Computed properties of In2Ag2Sn3 (I4/mmm)

In2Ag2Sn3 was derived from In2Au2Sn3 (C2/m; itself made from In by substitution) by replacing Au by Ag.

The geometry is from r2SCAN (our DFT code, 500 eV cutoff) under symmetry constraints. Values from PBEsol (our DFT code) and the machine-learned potential PET-OMat-S follow a separate relaxation.

Computing times, on virtual CPUs of a shared AMD EPYC server
Method | k-points | One run
r2SCAN (our DFT code) | 11×11×11 | 2.1 min on 1 CPU
r2SCAN (VASP) | 11×11×11 | not given
PBEsol (our DFT code) | 11×11×11 | 86 s on 1 CPU
MS1 (VASP) | 11×11×11 | not given
revTPSS (VASP) | 11×11×11 | not given
HSE06 (our DFT code) | 9×9×9 | 50 s on 16 CPUs
PET-OMat-S | n/a | under 1 s on 1 CPU
One run is the wall time to compute the 7-atom cell from scratch, at fixed geometry with those k-points, plus any analysis of its bands, orbitals and charges, which differs between methods.

A machine-learned potential finds that this structure, once disturbed, distorts and gains at least 6 meV per atom. The density of states is a broadened average over interpolated bands, and can be 20% or more from the value at the Fermi level itself.

The crystal is tetragonal (I4/mmm). Its primitive cell in extended XYZ format, in Å:
7
Lattice="0 3.264 -0.0048 3.264 0 0 -1.632 -1.6549 -15.5496" pbc="T T T"
In 1.632 1.626 -4.023
In 0 -0.017 -11.531
Sn 1.632 1.619 -9.025
Sn 1.632 1.632 -0.002
Sn 0 -0.01 -6.53
Ag 0 -0.003 -2.064
Ag 1.632 1.612 -13.491

At 0 K, PET-OMat-S finds a vibration that is very soft or unstable. In r2SCAN it is unstable against its elements.

Formation energy (eV/atom): r2SCAN gives 0.122, PBEsol gives 0.011, PET-OMat-S gives 0.021
Volume per atom (Å³): r2SCAN gives 23.67, PBEsol gives 22.93, PET-OMat-S gives 24.53
Density of states at E_F (states/eV per atom): r2SCAN gives 0.39, PBEsol gives 0.40
Highest phonon at Γ (cm⁻¹): PBEsol gives 114, PET-OMat-S gives 102

It has no band gap in r2SCAN. It has none in HSE06 either.